NaLiB2O4 (C2)

NaLiB2O4 was built from KLiB2O4 (I-4; itself made from LiBO2 by substitution) by replacing K by Na, then rearranging the Li and Na atoms into a pattern of space group C2.

Method
VASP relaxed the cell in PBE, with PBE PAW potentials (Li_sv, B, O, Na_pv), a 520 eV cutoff, Gaussian smearing of 0.02 eV. That geometry also served for the hybrid HSE03 (VASP).

Computing times, on virtual CPUs of a shared server
Method | k-points | One run
PBE (VASP) | 5×5×5 | 3 min on 6 CPUs
LAK (VASP) | 5×5×5 | 9 min on 6 CPUs
HSE03 (VASP) | 3×3×3 | 13 min on 16 CPUs
One run is the wall time to compute the 24-atom cell from scratch, at fixed geometry with those k-points, plus any analysis of its bands, orbitals and charges, which differs between methods.

Structure
data_NaLiB2O4
_symmetry_space_group_name_H-M 'C2'
_symmetry_Int_Tables_number 5
_cell_length_a 6.338
_cell_length_b 19.426
_cell_length_c 4.476
_cell_angle_alpha 90
_cell_angle_beta 134.91
_cell_angle_gamma 90
loop_
_atom_site_label
_atom_site_fract_x
_atom_site_fract_y
_atom_site_fract_z
Li1 0 0.4089 0.5
Li2 0 0.0849 0.5
Na1 0 0.7529 0.5
B1 0 0.9162 0.5
B2 0 0.582 0.5
B3 0 0.2516 0.5
B4 0 0.9988 0
B5 0 0.6662 0
B6 0 0.3349 0
O1 0.2504 0.3754 0.3894
O2 0.2413 0.0424 0.3716
O3 0.2488 0.2086 0.6284
O4 0.3703 0.7954 0.1262
O5 0.367 0.4551 0.1097
O6 0.3734 0.1225 0.1177
Li3 0 0.8415 0
Na2 0 0.4998 0
Na3 0 0.1637 0

Properties
Method | Band gap (eV) | Formation energy (eV/atom) | Volume per atom (Å³)
PBE | 6.68 | −2.254 | 8.13
HSE03 | 8.27 | n/a | n/a

In PBE the gap is nearly direct in this ordered cell; the valence edge is mainly O p; the conduction edge is mainly O s and Na s.

Stability
At 0 K, the machine-learned potential MACE-MPA-0 finds no imaginary vibration at the zone centre. In PBE another ordering, of space group I-4, lies 2 meV/atom lower.